Relaxed structures: Ga4AlAs5

One point defect at a time was put into Ga4AlAs5: As vacancy (next to 2 Al and 2 Ga); Al interstitial; Cu interstitial. The perfect cell has 30 atoms. Its lattice was held, and the atoms relaxed.

Ga4AlAs5 (Imm2), relaxed in PBEsol (VASP):
{"group": "Imm2", "cell": {"a": 4.01, "b": 20.039, "c": 5.664}, "sites": [["Al", "2a", 0, 0, 0.9991], ["As", "2b", 0, 0.5, 0.2494], ["As", "4d", 0, 0.1002, 0.25], ["As", "4d", 0, 0.3, 0.2506], ["Ga", "4d", 0, 0.2002, 0.0002], ["Ga", "4d", 0, 0.3998, 0.9998]]}

A neutral As vacancy (next to 2 Al and 2 Ga) in Ga4AlAs5 (Imm2), 30-atom cell, spin-polarized, relaxed in PBEsol (VASP):
29
Lattice="-4.0101 0 -5.664 -8.0202 0 5.664 -2.005 10.0197 -2.832" pbc="T T T"
Ga -4.014 5.992 -5.665
As -5.983 1.978 -4.282
As -6.02 6.036 -4.234
Ga -10.047 4.017 -2.856
Ga -5.997 4.006 -2.851
Al -6.03 0 -2.825
Ga -2.009 4.027 -2.833
Ga -10.042 8.017 -2.837
Ga -6.019 8.063 -2.802
As -3.913 0 -1.451
As -3.978 8.042 -1.45
As -8.13 0 -1.434
As -12.027 3.927 -1.397
As -8.029 3.994 -1.449
As -4.015 3.983 -1.402
As -8.066 8.05 -1.387
As -12.013 8.067 -1.387
Ga -11.998 1.741 -0.106
Ga -8.037 2.003 -0.005
Ga -4.014 1.957 0.03
Ga -8.042 6.002 -0.024
Ga -3.992 6.014 -0.019
As -10.008 1.952 1.445
As -6.061 1.97 1.445
As -6.024 6.026 1.383
As -10.022 6.093 1.435
Ga -9.993 8.279 2.726
Al -6.298 0 2.948
Al -9.708 0 2.968

A neutral Al interstitial in Ga4AlAs5 (Imm2), 30-atom cell, relaxed in PBEsol (VASP):
31
Lattice="-4.0101 0 -5.664 -8.0202 0 5.664 -2.005 10.0197 -2.832" pbc="T T T"
Ga -4.087 1.983 -5.615
Al -4.142 6.009 -5.555
As -6.082 2.015 -4.212
As -6.12 6.013 -4.158
As -6.086 10.014 -4.213
Ga -10.088 3.821 -2.855
Ga -10.089 8.208 -2.862
Al -6.059 0.019 -2.811
Al -2.085 0.016 -2.779
Ga -6.075 3.994 -2.783
Ga -2.095 3.982 -2.772
Ga -6.071 8.032 -2.781
Ga -2.098 8.03 -2.767
As -8.096 0.121 -1.462
As -12.12 3.972 -1.37
As -8.067 3.991 -1.351
As -4.087 3.998 -1.369
Ga -10.045 6.025 -1.409
As -12.125 8.044 -1.366
As -8.059 8.028 -1.352
As -4.089 8.023 -1.362
Ga -4.052 1.991 0.022
Ga -4.03 6.009 0.005
Ga -8.125 2.017 0.063
Al -8.131 10.01 0.057
Ga -7.962 6.009 0.169
As -6.085 1.896 1.378
As -10.114 2.005 1.466
As -10.088 6.008 1.518
As -5.97 6.01 1.5
As -10.115 10.011 1.464

A neutral Cu interstitial in Ga4AlAs5 (Imm2), 30-atom cell, relaxed in PBEsol (VASP):
31
Lattice="-4.0101 0 -5.664 -8.0202 0 5.664 -2.005 10.0197 -2.832" pbc="T T T"
As -5.942 6.068 -4.265
As -5.972 2.079 -4.231
Ga -5.902 8.077 -2.882
Al -5.955 0.067 -2.825
Ga -9.948 4.047 -2.849
Ga -5.958 4.081 -2.827
Ga -9.958 8.067 -2.848
As -12.007 8.075 -1.458
As -7.961 0.059 -1.411
As -3.934 0.071 -1.434
As -11.941 4.067 -1.426
As -7.962 4.068 -1.426
As -3.959 4.065 -1.411
As -7.924 8.064 -1.437
As -3.968 8.075 -1.407
Ga -7.946 2.072 -0.011
Ga -3.95 2.064 0.002
Ga -7.938 6.048 0
Ga -11.965 6.059 -0.02
Ga -3.946 6.064 0
Cu -9.978 8.155 0.01
Ga -11.959 2.161 0.09
As -5.955 2.045 1.408
As -9.928 2.075 1.427
As -9.963 6.032 1.424
As -5.944 6.059 1.42
Al -9.944 0.064 2.827
Al -5.959 0.056 2.843
Ga -10.031 8.088 2.798
Ga -9.955 4.025 2.887
As -7.96 0.158 4.294
